TaWCr2 (Fm-3m)

The starting structure is a calculated one from the Alexandria database (agm002665201).

How was it computed?
We optimised the atoms and lattice with plane-wave r2SCAN in our DFT code, keeping the symmetry. We then ran the hybrid HSE03+SOC (our DFT code) on the result. For comparison we relaxed it with PBEsol (our DFT code) and the machine-learned potential MACE-MPA-0.

Computing times, on virtual CPUs of a shared AMD EPYC server
Method | k-points | One run
r2SCAN (our DFT code) | 12×12×12 | 28 s on 1 CPU
r2SCAN (VASP) | 12×12×12 | not given
PBEsol (our DFT code) | 12×12×12 | 19 s on 1 CPU
MGGAC (VASP) | 12×12×12 | not given
r2SCAN+rVV10 (our DFT code) | 12×12×12 | 16 s on 1 CPU
HSE06 (our DFT code) | 11×11×11 | 20 s on 8 CPUs
HSE03+SOC (our DFT code) | 11×11×11 | 81 s on 16 CPUs
MACE-MPA-0 | n/a | under 1 s on 1 CPU
PBEsol+DMFT (w2dynamics) | 10×10×10 | not given
One run is the wall time to compute the 4-atom cell from scratch, at fixed geometry with those k-points, plus any analysis of its bands, orbitals and charges, which differs between methods. DMFT's k-points and times are for primitive cells, which can have fewer atoms, and one run covers its bands and all the iterations of its loop.

The properties listed below are for a state with no moment on Cr. The Fermi velocity is from interpolated bands, which at times puts it 10 to 20% too low. HSE03+SOC tends to make a metal's bands too wide and its moments too large, so a GGA is often nearer to measurement. HSE03 is the screened hybrid HSE with about the range that was first printed for it, which is shorter than HSE06's. The density of states is a broadened average over interpolated bands, and can be 20% or more from the value at the Fermi level itself.

What does the calculation predict?
Property | r2SCAN | PBEsol | HSE03+SOC | MACE-MPA-0
Formation energy (eV/atom) | 0.089 | −0.026 | n/a | −0.015
Volume per atom (Å³) | 14.10 | 13.87 | n/a | 14.39
Bulk modulus (GPa) | n/a | 271 | n/a | 284
Density of states at E_F (states/eV per atom) | 0.57 | 0.59 | 0.44 | n/a
Shear modulus (GPa) | n/a | 112 | n/a | 83
Debye temperature from elasticity (K) | n/a | 392 | n/a | 341
Highest phonon at Γ (cm⁻¹) | n/a | 290 | n/a | 274
Mean Fermi velocity (10⁵ m/s) | 5.3 | 5.1 | 5.4 | n/a

It has no band gap in r2SCAN, and the states at the Fermi level are mainly Cr d. It has none in HSE06 or HSE03+SOC either. Dynamical mean-field theory (PBEsol+DMFT in w2dynamics; U = 4.5 eV and J = 0.7 eV on Cr d) describes the paramagnet at 600 K. Such results depend on U and J. The paramagnet is a Fermi liquid. It has a mass enhancement of 1.2 and no large unscreened d moment.

What is known of its stability?
At 0 K, PBEsol finds no imaginary vibration at the zone centre. In r2SCAN it is unstable against its elements.

Where are the atoms?
data_TaWCr2
_symmetry_space_group_name_H-M 'Fm-3m'
_symmetry_Int_Tables_number 225
_cell_length_a 6.087
_cell_length_b 6.087
_cell_length_c 6.087
_cell_angle_alpha 90
_cell_angle_beta 90
_cell_angle_gamma 90
loop_
_atom_site_label
_atom_site_fract_x
_atom_site_fract_y
_atom_site_fract_z
Cr1 0.25 0.25 0.25
Ta1 0 0 0
W1 0 0 0.5